Relaxed structures: HfGe2TiO8

In HfGe2TiO8, one Ge atom in 4 was replaced by V, Sb or Ta. All runs used one cell of 24 atoms, in which the atoms and the lattice relaxed.

HfGe2TiO8 (Cmmm), relaxed in PBE (Quantum ESPRESSO):
{"group": "Cmmm", "cell": {"a": 6.499, "b": 6.602, "c": 5.977}, "sites": [["Ge", "4k", 0, 0, 0.2551], ["Hf", "2b", 0, 0.5, 0], ["O", "4i", 0, 0.1829, 0], ["O", "4j", 0, 0.1906, 0.5], ["O", "8o", 0.2037, 0.5, 0.2625], ["Ti", "2c", 0, 0.5, 0.5]]}

V substituting for Ge in HfGe2TiO8 (Cmmm), 1 in 4, spin-polarized, relaxed in PBE (Quantum ESPRESSO):
24
Lattice="0 6.5005 0 -6.5859 0 0 3.2929 -3.2502 6.0144" pbc="T T T"
Hf -3.293 0 0.012
O -4.499 3.25 0.014
O -2.087 3.25 0.014
Hf 0 3.25 0.002
V 0 0 1.534
Ge -3.293 3.25 1.535
O -3.293 1.323 1.581
O 0 1.918 1.577
O 0 4.583 1.577
O -3.293 5.178 1.581
Ti -3.293 0 3.019
O -1.25 0 3.039
O 1.25 0 3.039
O -4.553 3.25 2.991
O -2.033 3.25 2.991
Ti 0 3.25 3.029
O 0 -1.933 4.434
O -3.293 -1.316 4.435
O -3.293 1.316 4.435
O 0 1.933 4.434
Ge 0 0 4.493
Ge -3.293 3.25 4.468
O -2.087 3.25 5.961
O 2.087 3.25 5.961

Sb substituting for Ge in HfGe2TiO8 (Cmmm), 1 in 4, spin-polarized, relaxed in PBE (Quantum ESPRESSO):
24
Lattice="0 6.5706 0 -6.6591 0 0 3.3296 -3.2853 6.0816" pbc="T T T"
O -4.55 3.285 0.03
O -2.11 3.285 0.03
Sb 0 0 1.556
O -3.33 1.325 1.585
O 0 2.003 1.579
Ge -3.33 3.285 1.552
O 0 4.568 1.579
O -3.33 5.245 1.585
Ti -3.33 0 3.045
O -4.599 3.285 3.012
O -2.06 3.285 3.012
O -1.299 0 3.149
O 1.299 0 3.149
Ti 0 3.285 3.081
Ge -3.33 3.285 4.449
O 0 -1.94 4.503
O -3.33 -1.347 4.491
O -3.33 1.347 4.491
O 0 1.94 4.503
Ge 0 0 4.62
Hf -3.33 0 6.033
O -2.09 3.285 5.976
O 2.09 3.285 5.976
Hf 0 3.285 6.074

Ta substituting for Ge in HfGe2TiO8 (Cmmm), 1 in 4, spin-polarized, relaxed in PBE (Quantum ESPRESSO):
24
Lattice="0 6.5603 0 -6.6409 0 0 3.3204 -3.2802 6.0759" pbc="T T T"
Hf -3.32 0 0.011
O -4.542 3.28 0.026
O -2.099 3.28 0.026
Ta 0 0 1.556
O -3.32 1.344 1.579
O 0 1.979 1.584
Ge -3.32 3.28 1.553
O 0 4.581 1.584
O -3.32 5.216 1.579
Ti -3.32 0 3.036
O -4.595 3.28 3.016
O -2.045 3.28 3.016
O -1.287 0 3.078
O 1.287 0 3.078
Ti 0 3.28 3.087
O 0 -1.94 4.495
O -3.32 -1.341 4.491
O -3.32 1.341 4.491
O 0 1.94 4.495
Ge -3.32 3.28 4.453
Ge 0 0 4.615
Hf -3.32 0 6.038
O -2.089 3.28 6.013
O 2.089 3.28 6.013
